Relaxed structures: AlB2N3

One point defect at a time was put into AlB2N3: N vacancy (next to 1 B); N vacancy (next to 2 B). The perfect cell has 30 atoms. Its lattice was held, and the atoms relaxed.

AlB2N3 (Cm), relaxed in PBE (GPAW):
{"group": "Cm", "cell": {"a": 5.832, "b": 2.64, "c": 7.06, "beta": 102.8}, "sites": [["Al", "2a", 0.2386, 0.5, 0.3129], ["B", "2a", 0.3587, 0, 0.6784], ["B", "2a", 0.4578, 0.5, 0.9935], ["N", "2a", 0.0227, 0, 0.2093], ["N", "2a", 0.3269, 0.5, 0.5805], ["N", "2a", 0.425, 0, 0.8931]]}

A neutral N vacancy (next to 1 B) in AlB2N3 (Cm), 30-atom cell, spin-polarized, relaxed in PBE (GPAW):
29
Lattice="0 5.8315 0.0285 0 -1.5311 -6.8921 -6.5995 2.9157 0.0142" pbc="T T T"
N -1.368 1.544 -5.435
N -4.072 1.562 -5.425
N -5.232 4.46 -5.42
N -2.527 4.478 -5.411
Al 0 0.39 -4.891
Al -2.69 0.471 -4.713
Al -1.215 3.337 -4.706
Al -3.91 3.386 -4.699
Al -5.384 6.252 -4.691
N 0 0.288 -2.968
N -3.957 3.258 -2.864
N -1.325 3.266 -2.844
N -5.274 6.182 -2.829
N -2.643 6.174 -2.85
B -1.308 0.306 -2.244
B -5.292 3.222 -2.23
B -2.647 3.25 -2.18
B 0 3.252 -2.173
B -3.952 6.166 -2.165
N -5.302 3.241 -0.725
N -2.66 3.213 -0.7
N 0 3.214 -0.696
N -3.939 6.128 -0.686
N -1.298 6.157 -0.71
B 0 0.468 -0.037
B -3.993 3.177 -0.024
B -1.336 3.163 -0.018
B -5.263 6.079 -0.004
B -2.607 6.092 -0.01

A neutral N vacancy (next to 2 B) in AlB2N3 (Cm), 30-atom cell, spin-polarized, relaxed in PBE (GPAW):
29
Lattice="0 5.8315 0.0285 0 -1.5311 -6.8921 -6.5995 2.9157 0.0142" pbc="T T T"
B -1.295 1.611 -6.835
B -5.304 4.527 -6.821
N -3.963 1.549 -5.492
N -2.637 4.465 -5.478
N 0 4.508 -5.49
N -1.298 1.583 -5.349
N -5.301 4.498 -5.335
Al -2.629 0.44 -4.771
Al -3.97 3.356 -4.757
Al -1.307 3.42 -4.728
Al -5.293 6.336 -4.714
Al 0 0.54 -4.286
N -3.771 3.263 -2.909
N -1.255 3.311 -2.855
N -2.828 6.179 -2.895
N -5.344 6.227 -2.841
B -1.536 0.308 -2.339
B -5.063 3.223 -2.324
B -2.525 3.244 -2.164
B -4.074 6.16 -2.15
B 0 3.27 -2.133
N -5.262 3.186 -0.851
N -1.337 6.102 -0.837
N -2.596 3.175 -0.697
N 0 3.184 -0.657
N -4.003 6.091 -0.683
B 0 0.262 -0.133
B -3.954 3.138 -0.078
B -2.646 6.054 -0.064
